Computed properties of Ti2Ru4IrAl3 (Amm2)

The starting structure is that of RuAl (Pm-3m), with 2/5 of the Al replaced by Ti and 1/5 of the Ru replaced by Ir in one ordered arrangement.

We optimised the atoms and lattice with plane-wave r2SCAN in VASP, keeping the symmetry. We then ran revPBE (GPAW) on the result. For comparison we relaxed it with PBEsol (VASP) and the machine-learned potential PET-OMAD-S.

Computing times, on virtual CPUs of a shared server
Method | k-points | One run
r2SCAN (VASP) | 10×7×7 | not given
r2SCAN (GPAW) | 10×7×7 | 20 min on 8 CPUs
PBEsol (VASP) | 10×7×7 | not given
revPBE (GPAW) | 10×7×7 | 9.4 min on 6 CPUs
LAK (VASP) | 10×7×7 | not given
PET-OMAD-S | n/a | under 1 s on 1 CPU
One run is the wall time to compute the 10-atom cell from scratch, at fixed geometry with those k-points, plus any analysis of its bands, orbitals and charges, which differs between methods.

The density of states is a broadened average over interpolated bands, and can be 20% or more from the value at the Fermi level itself.

data_Ti2Ru4IrAl3
_symmetry_space_group_name_H-M 'Amm2'
_symmetry_Int_Tables_number 38
_cell_length_a 3.041
_cell_length_b 4.286
_cell_length_c 21.21
_cell_angle_alpha 90
_cell_angle_beta 90
_cell_angle_gamma 90
loop_
_atom_site_label
_atom_site_fract_x
_atom_site_fract_y
_atom_site_fract_z
Al1 0 0 0.9967
Al2 0 0 0.4004
Al3 0 0 0.8017
Ti1 0 0 0.2058
Ti2 0 0 0.5961
Ru1 0.5 0 0.8998
Ru2 0.5 0 0.3004
Ru3 0.5 0 0.6989
Ru4 0.5 0 0.5004
Ir1 0.5 0 0.0999

At 0 K, PET-OMAD-S finds no imaginary vibration in a supercell of 80 atoms.

Property | Method and value
Formation energy (eV/atom) | r2SCAN gives −0.885, PBEsol gives −0.780, PET-OMAD-S gives −0.794
Volume per atom (Å³) | r2SCAN gives 13.82, PBEsol gives 13.63, PET-OMAD-S gives 13.59
Bulk modulus (GPa) | PET-OMAD-S gives 210
Density of states within 0.4 eV of E_F (states/eV per atom) | r2SCAN gives 0.42, PBEsol gives 0.46, revPBE gives 0.47

It has no band gap in r2SCAN, and the states at the Fermi level are mainly Ru d.